Relaxed structures: SrZnBiH

Films of SrZnBiH with (11-20) faces were cut to different thicknesses. Each has the bulk's composition, and bare surfaces. Indices refer to the conventional cell of the ordered crystal (P3m1). The in-plane lattice was held at the bulk's, and all atoms relaxed.

SrZnBiH (P3m1), relaxed in HSE06:
{"group": "P3m1", "cell": {"a": 4.54, "c": 5.081}, "sites": [["Bi", "1c", "2/3", "1/3", 0.5432], ["H", "1b", "1/3", "2/3", 0.0548], ["Sr", "1a", 0, 0, 0.9954], ["Zn", "1b", "1/3", "2/3", 0.391]]}

SrZnBiH (P3m1), relaxed in r2SCAN+D4:
{"group": "P3m1", "cell": {"a": 4.511, "c": 5.049}, "sites": [["Bi", "1c", "2/3", "1/3", 0.5435], ["H", "1b", "1/3", "2/3", 0.0554], ["Sr", "1a", 0, 0, 0.9973], ["Zn", "1b", "1/3", "2/3", 0.3884]]}

The (11-20) surface of SrZnBiH (P3m1), 6.7 Å film, relaxed in HSE06:
12
Lattice="5.0814 0 0 0 7.8642 0 0 0 17.4928" pbc="T T F"
H 4.155 2 5.611
Bi 2.597 6.321 6.223
Zn 3.198 1.02 6.502
Sr 0.039 4.027 6.63
Bi 2.445 2.507 8.746
H 4.819 5.113 8.746
Zn 3.006 5.334 8.746
Sr 0.477 7.497 8.746
Sr 0.039 4.027 10.862
Zn 3.198 1.02 10.991
Bi 2.597 6.321 11.27
H 4.155 2 11.882

The (11-20) surface of SrZnBiH (P3m1), 6.7 Å film, relaxed in PBEsol:
12
Lattice="4.9619 0 0 0 7.7816 0 0 0 17.4928" pbc="T T F"
H 4.053 1.972 5.609
Bi 2.534 6.262 6.245
Zn 3.134 1.016 6.535
Sr 0.048 3.97 6.657
Bi 2.398 2.483 8.746
H 4.71 5.062 8.746
Zn 2.923 5.271 8.746
Sr 0.435 7.434 8.746
Sr 0.048 3.97 10.836
Zn 3.134 1.016 10.958
Bi 2.534 6.262 11.248
H 4.053 1.972 11.884

The (11-20) surface of SrZnBiH (P3m1), 6.7 Å film, relaxed in r2SCAN:
12
Lattice="5.082 0 0 0 7.8391 0 0 0 17.4928" pbc="T T F"
H 4.151 1.967 5.633
Bi 2.601 6.311 6.236
Zn 3.202 1.019 6.537
Sr 0.042 4.012 6.63
Bi 2.444 2.508 8.746
H 4.799 5.103 8.746
Zn 3.021 5.318 8.746
Sr 0.473 7.488 8.746
Sr 0.042 4.012 10.863
Zn 3.202 1.019 10.956
Bi 2.601 6.311 11.257
H 4.151 1.967 11.86

The (11-20) surface of SrZnBiH (P3m1), 6.7 Å film, relaxed in r2SCAN+D4:
12
Lattice="5.0492 0 0 0 7.8128 0 0 0 17.4928" pbc="T T F"
H 4.126 1.966 5.627
Bi 2.58 6.29 6.238
Zn 3.183 1.018 6.532
Sr 0.048 3.997 6.631
Bi 2.433 2.492 8.746
H 4.773 5.084 8.746
Zn 2.995 5.295 8.746
Sr 0.455 7.466 8.746
Sr 0.048 3.997 10.862
Zn 3.183 1.018 10.96
Bi 2.58 6.29 11.255
H 4.126 1.966 11.866

The (11-20) surface of SrZnBiH (P3m1), 9.0 Å film, relaxed in HSE06:
16
Lattice="5.0814 0 0 0 7.8642 0 0 0 19.7392" pbc="T T F"
H 4.215 2.062 5.396
Zn 3.303 1.06 6.295
Bi 2.535 6.392 6.346
Sr 5.078 4.106 6.612
Bi 2.438 2.495 8.516
Zn 2.997 5.233 8.797
Sr 0.224 7.603 8.849
H 4.775 5.126 8.878
H 4.775 1.194 10.861
Zn 2.997 1.301 10.942
Sr 0.224 3.671 10.89
Bi 2.438 6.427 11.223
Sr 5.078 0.173 13.127
Bi 2.535 2.46 13.394
Zn 3.303 4.993 13.444
H 4.215 5.994 14.343

The (11-20) surface of SrZnBiH (P3m1), 9.0 Å film, relaxed in PBEsol:
16
Lattice="4.9619 0 0 0 7.7816 0 0 0 19.7392" pbc="T T F"
H 4.121 2.045 5.406
Zn 3.258 1.062 6.344
Bi 2.465 6.342 6.368
Sr 0.011 4.053 6.643
Bi 2.381 2.453 8.54
Zn 2.914 5.168 8.787
H 4.67 5.07 8.872
Sr 0.18 7.527 8.861
H 4.67 1.179 10.867
Sr 0.18 3.636 10.878
Zn 2.914 1.277 10.952
Bi 2.381 6.344 11.199
Sr 0.011 0.163 13.096
Bi 2.465 2.452 13.371
Zn 3.258 4.953 13.395
H 4.121 5.936 14.333

The (11-20) surface of SrZnBiH (P3m1), 9.0 Å film, relaxed in r2SCAN:
16
Lattice="5.082 0 0 0 7.8391 0 0 0 19.7392" pbc="T T F"
H 4.195 2.032 5.426
Zn 3.298 1.064 6.348
Bi 2.543 6.378 6.348
Sr 0.006 4.083 6.614
Bi 2.44 2.492 8.541
Zn 3.019 5.217 8.785
Sr 0.221 7.59 8.835
H 4.763 5.113 8.875
H 4.763 1.194 10.864
Sr 0.221 3.671 10.904
Zn 3.019 1.298 10.954
Bi 2.44 6.411 11.198
Sr 0.006 0.164 13.125
Bi 2.543 2.459 13.391
Zn 3.298 4.983 13.392
H 4.195 5.951 14.313

The (11-20) surface of SrZnBiH (P3m1), 9.0 Å film, relaxed in r2SCAN+D4:
16
Lattice="5.0492 0 0 0 7.8128 0 0 0 19.7392" pbc="T T F"
H 4.174 2.029 5.425
Zn 3.282 1.063 6.348
Bi 2.521 6.359 6.353
Sr 0.011 4.07 6.615
Bi 2.423 2.477 8.544
Zn 2.994 5.195 8.785
Sr 0.21 7.567 8.84
H 4.738 5.096 8.873
H 4.738 1.189 10.866
Sr 0.21 3.66 10.899
Zn 2.994 1.289 10.954
Bi 2.423 6.384 11.195
Sr 0.011 0.163 13.124
Bi 2.521 2.452 13.386
Zn 3.282 4.969 13.391
H 4.174 5.936 14.314

The (11-20) surface of SrZnBiH (P3m1), 11.2 Å film, relaxed in HSE06:
20
Lattice="5.0814 0 0 0 7.8642 0 0 0 21.9856" pbc="T T F"
H 4.126 2.109 5.44
Bi 2.553 6.407 6.226
Zn 3.236 1.101 6.363
Sr 0.043 4.101 6.586
Bi 2.422 2.512 8.62
Zn 3.024 5.238 8.646
H 4.792 5.139 8.793
Sr 0.21 7.646 8.771
Zn 3.099 1.227 10.993
H 4.815 1.247 10.993
Sr 0.063 3.835 10.993
Bi 2.419 6.447 10.993
H 4.792 5.139 13.193
Sr 0.21 7.646 13.215
Zn 3.024 5.238 13.339
Bi 2.422 2.512 13.366
Sr 0.043 4.101 15.399
Zn 3.236 1.101 15.622
Bi 2.553 6.407 15.76
H 4.126 2.109 16.545

The (11-20) surface of SrZnBiH (P3m1), 11.2 Å film, relaxed in PBEsol:
20
Lattice="4.9619 0 0 0 7.7816 0 0 0 21.9856" pbc="T T F"
H 3.995 2.097 5.459
Bi 2.493 6.353 6.266
Zn 3.168 1.107 6.43
Sr 0.055 4.037 6.632
Bi 2.363 2.483 8.66
Zn 2.956 5.18 8.661
H 4.699 5.083 8.809
Sr 0.183 7.57 8.782
Zn 3.05 1.2 10.993
H 4.746 1.222 10.993
Sr 0.035 3.798 10.993
Bi 2.348 6.371 10.993
H 4.699 5.083 13.176
Sr 0.183 7.57 13.203
Bi 2.363 2.483 13.326
Zn 2.956 5.18 13.325
Sr 0.055 4.037 15.354
Zn 3.168 1.107 15.555
Bi 2.493 6.353 15.72
H 3.995 2.097 16.527

The (11-20) surface of SrZnBiH (P3m1), 11.2 Å film, relaxed in r2SCAN:
20
Lattice="5.082 0 0 0 7.8391 0 0 0 21.9856" pbc="T T F"
H 4.105 2.079 5.47
Bi 2.563 6.396 6.242
Zn 3.231 1.105 6.418
Sr 0.05 4.08 6.592
Bi 2.423 2.513 8.644
Zn 3.047 5.226 8.65
H 4.783 5.126 8.794
Sr 0.213 7.631 8.763
Zn 3.119 1.209 10.993
H 4.808 1.238 10.993
Sr 0.047 3.824 10.993
Bi 2.413 6.421 10.993
H 4.783 5.126 13.192
Sr 0.213 7.631 13.222
Bi 2.423 2.513 13.341
Zn 3.047 5.226 13.336
Sr 0.05 4.08 15.394
Zn 3.231 1.105 15.568
Bi 2.563 6.396 15.743
H 4.105 2.079 16.515

The (11-20) surface of SrZnBiH (P3m1), 11.2 Å film, relaxed in r2SCAN+D4:
20
Lattice="5.0492 0 0 0 7.8128 0 0 0 21.9856" pbc="T T F"
H 4.077 2.077 5.474
Bi 2.542 6.375 6.251
Zn 3.21 1.105 6.424
Sr 0.054 4.064 6.597
Bi 2.405 2.501 8.651
Zn 3.025 5.205 8.656
H 4.758 5.108 8.797
Sr 0.205 7.607 8.768
Zn 3.1 1.204 10.993
H 4.787 1.233 10.993
Sr 0.047 3.812 10.993
Bi 2.395 6.399 10.993
H 4.758 5.108 13.189
Sr 0.205 7.607 13.217
Bi 2.405 2.501 13.334
Zn 3.025 5.205 13.33
Sr 0.054 4.064 15.389
Zn 3.21 1.105 15.562
Bi 2.542 6.375 15.734
H 4.077 2.077 16.512

The (11-20) surface of SrZnBiH (P3m1), 13.5 Å film, relaxed in HSE06:
24
Lattice="5.0814 0 0 0 7.8642 0 0 0 24.232" pbc="T T F"
H 4.162 2.104 5.408
Zn 3.245 1.121 6.331
Bi 2.536 6.428 6.267
Sr 5.08 4.126 6.584
Bi 2.398 2.548 8.559
Zn 3.003 5.279 8.707
H 4.772 5.165 8.81
Sr 0.237 7.65 8.771
Zn 3.124 1.21 10.852
H 4.832 1.239 10.888
Sr 0.034 3.855 10.959
Bi 2.383 6.459 11.091
Bi 2.383 2.527 13.141
H 4.832 5.171 13.344
Sr 0.034 7.788 13.273
Zn 3.124 5.142 13.38
H 4.772 1.233 15.422
Zn 3.003 1.347 15.525
Sr 0.237 3.718 15.461
Bi 2.398 6.48 15.673
Sr 5.08 0.194 17.648
Zn 3.245 5.054 17.901
Bi 2.536 2.496 17.965
H 4.162 6.036 18.824

The (11-20) surface of SrZnBiH (P3m1), 13.5 Å film, relaxed in PBEsol:
24
Lattice="4.9619 0 0 0 7.7816 0 0 0 24.232" pbc="T T F"
H 4.038 2.091 5.437
Bi 2.472 6.374 6.313
Zn 3.181 1.125 6.407
Sr 0.011 4.067 6.639
Bi 2.341 2.514 8.613
Zn 2.928 5.218 8.728
H 4.674 5.108 8.83
Sr 0.198 7.573 8.796
Zn 3.073 1.191 10.882
H 4.762 1.223 10.915
Sr 0.013 3.817 10.966
Bi 2.311 6.388 11.093
Bi 2.311 2.497 13.139
H 4.762 5.114 13.317
Sr 0.013 7.708 13.266
Zn 3.073 5.082 13.35
H 4.674 1.217 15.402
Sr 0.198 3.682 15.436
Zn 2.928 1.327 15.504
Bi 2.341 6.405 15.619
Sr 0.011 0.176 17.593
Zn 3.181 5.016 17.825
Bi 2.472 2.483 17.919
H 4.038 5.982 18.795

The (11-20) surface of SrZnBiH (P3m1), 13.5 Å film, relaxed in r2SCAN:
24
Lattice="5.082 0 0 0 7.8391 0 0 0 24.232" pbc="T T F"
H 4.141 2.074 5.443
Bi 2.545 6.415 6.28
Zn 3.242 1.123 6.389
Sr 0.008 4.105 6.593
Bi 2.401 2.546 8.59
Zn 3.024 5.266 8.708
H 4.763 5.153 8.812
Sr 0.235 7.636 8.767
Zn 3.139 1.202 10.869
H 4.823 1.234 10.898
Sr 0.025 3.845 10.965
Bi 2.382 6.437 11.084
Bi 2.382 2.518 13.148
H 4.823 5.153 13.334
Sr 0.025 7.764 13.267
Zn 3.139 5.122 13.363
H 4.763 1.233 15.42
Zn 3.024 1.346 15.524
Sr 0.235 3.716 15.465
Bi 2.401 6.466 15.642
Sr 0.008 0.185 17.639
Zn 3.242 5.042 17.843
Bi 2.545 2.495 17.952
H 4.141 5.993 18.789

The (11-20) surface of SrZnBiH (P3m1), 13.5 Å film, relaxed in r2SCAN+D4:
24
Lattice="5.0492 0 0 0 7.8128 0 0 0 24.232" pbc="T T F"
H 4.112 2.074 5.449
Bi 2.524 6.395 6.292
Zn 3.222 1.122 6.397
Sr 0.013 4.09 6.602
Bi 2.386 2.533 8.6
Zn 3.001 5.245 8.717
H 4.737 5.135 8.818
Sr 0.224 7.612 8.776
Zn 3.121 1.197 10.876
H 4.801 1.228 10.903
Sr 0.026 3.832 10.966
Bi 2.363 6.415 11.087
Bi 2.363 2.509 13.145
H 4.801 5.135 13.328
Sr 0.026 7.738 13.266
Zn 3.121 5.104 13.356
H 4.737 1.228 15.414
Zn 3.001 1.338 15.515
Sr 0.224 3.705 15.456
Bi 2.386 6.439 15.631
Sr 0.013 0.184 17.63
Zn 3.222 5.029 17.835
Bi 2.524 2.489 17.94
H 4.112 5.981 18.783
